Relaxed structures: La2Ni2GeAs

In La2Ni2GeAs, one La atom in 8 was replaced by Ca, Sr or Ce. All runs used one cell of 24 atoms, in which the atoms and the lattice relaxed.

Ca substituting for La in La2Ni2GeAs (P-6m2), 1 in 8, relaxed in r2SCAN:
{"group": "P3m1", "cell": {"a": 8.257, "c": 8.439}, "sites": [["As", "1b", "1/3", "2/3", 0.9997], ["As", "3d", 0.3312, 0.1656, 0.0015], ["Ca", "1a", 0, 0, 0.2472], ["Ge", "1c", "2/3", "1/3", 0.5035], ["Ge", "3d", 0.1651, 0.3303, 0.4973], ["La", "1a", 0, 0, 0.751], ["La", "3d", 0.0009, 0.5004, 0.7512], ["La", "3d", 0.5005, 0.0009, 0.2492], ["Ni", "1b", "1/3", "2/3", 0.4943], ["Ni", "1c", "2/3", "1/3", 0.9998], ["Ni", "3d", 0.167, 0.3339, 0.0001], ["Ni", "3d", 0.334, 0.167, 0.5022]]}

Ca substituting for La in La2Ni2GeAs (P-6m2), 1 in 8, relaxed in PBEsol:
{"group": "P3m1", "cell": {"a": 8.191, "c": 8.296}, "sites": [["As", "1b", "1/3", "2/3", 0.9995], ["As", "3d", 0.3313, 0.1656, 0.0007], ["Ca", "1a", 0, 0, 0.2467], ["Ge", "1c", "2/3", "1/3", 0.5041], ["Ge", "3d", 0.1652, 0.3303, 0.4973], ["La", "1a", 0, 0, 0.7511], ["La", "3d", 0.0013, 0.5007, 0.7517], ["La", "3d", 0.5006, 0.0012, 0.2487], ["Ni", "1b", "1/3", "2/3", 0.4938], ["Ni", "1c", "2/3", "1/3", 0.9999], ["Ni", "3d", 0.167, 0.334, 0.0012], ["Ni", "3d", 0.3344, 0.1672, 0.5021]]}

Sr substituting for La in La2Ni2GeAs (P-6m2), 1 in 8, relaxed in r2SCAN:
{"group": "P3m1", "cell": {"a": 8.276, "c": 8.501}, "sites": [["As", "1b", "1/3", "2/3", 0.0011], ["As", "3d", 0.3336, 0.1668, 0.9989], ["Ge", "1c", "2/3", "1/3", 0.5002], ["Ge", "3d", 0.1668, 0.3337, 0.5022], ["La", "1a", 0, 0, 0.751], ["La", "3d", 0.5, 0, 0.7515], ["La", "3d", 0.5002, 0.0003, 0.2491], ["Ni", "1b", "1/3", "2/3", 0.4963], ["Ni", "1c", "2/3", "1/3", 0.9983], ["Ni", "3d", 0.1676, 0.3352, 0.9955], ["Ni", "3d", 0.3347, 0.1673, 0.5044], ["Sr", "1a", 0, 0, 0.2481]]}

Sr substituting for La in La2Ni2GeAs (P-6m2), 1 in 8, relaxed in PBEsol:
{"group": "P3m1", "cell": {"a": 8.205, "c": 8.363}, "sites": [["As", "1b", "1/3", "2/3", 0.0011], ["As", "3d", 0.3335, 0.1668, 0.9988], ["Ge", "1c", "2/3", "1/3", 0.5004], ["Ge", "3d", 0.1668, 0.3335, 0.5025], ["La", "1a", 0, 0, 0.7513], ["La", "3d", 0, 0.5, 0.7519], ["La", "3d", 0.5001, 0.0003, 0.2486], ["Ni", "1b", "1/3", "2/3", 0.4951], ["Ni", "1c", "2/3", "1/3", 0.9986], ["Ni", "3d", 0.1675, 0.3351, 0.9953], ["Ni", "3d", 0.3349, 0.1674, 0.5047], ["Sr", "1a", 0, 0, 0.248]]}

Ce substituting for La in La2Ni2GeAs (P-6m2), 1 in 8, relaxed in r2SCAN:
{"group": "P3m1", "cell": {"a": 8.307, "c": 8.3}, "sites": [["As", "1b", "1/3", "2/3", 0.9982], ["As", "3d", 0.3318, 0.1659, 0.0028], ["Ce", "1a", 0, 0, 0.2491], ["Ge", "1c", "2/3", "1/3", 0.5014], ["Ge", "3d", 0.1651, 0.3301, 0.4947], ["La", "1a", 0, 0, 0.7501], ["La", "3d", 0.0003, 0.5001, 0.7492], ["La", "3d", 0.5002, 0.0004, 0.2499], ["Ni", "1b", "1/3", "2/3", 0.5009], ["Ni", "1c", "2/3", "1/3", 0.0018], ["Ni", "3d", 0.1653, 0.3307, 0.0064], ["Ni", "3d", 0.3319, 0.1659, 0.4966]]}

Ce substituting for La in La2Ni2GeAs (P-6m2), 1 in 8, relaxed in PBEsol:
{"group": "P3m1", "cell": {"a": 8.24, "c": 8.155}, "sites": [["As", "1b", "1/3", "2/3", 0.9984], ["As", "3d", 0.3318, 0.1659, 0.0026], ["Ce", "1a", 0, 0, 0.2479], ["Ge", "1c", "2/3", "1/3", 0.5018], ["Ge", "3d", 0.1652, 0.3303, 0.4943], ["La", "1a", 0, 0, 0.7507], ["La", "3d", 0.0005, 0.5003, 0.7498], ["La", "3d", 0.5003, 0.0006, 0.2495], ["Ni", "1b", "1/3", "2/3", 0.5017], ["Ni", "1c", "2/3", "1/3", 0.0013], ["Ni", "3d", 0.1656, 0.3313, 0.0068], ["Ni", "3d", 0.3322, 0.1661, 0.4965]]}
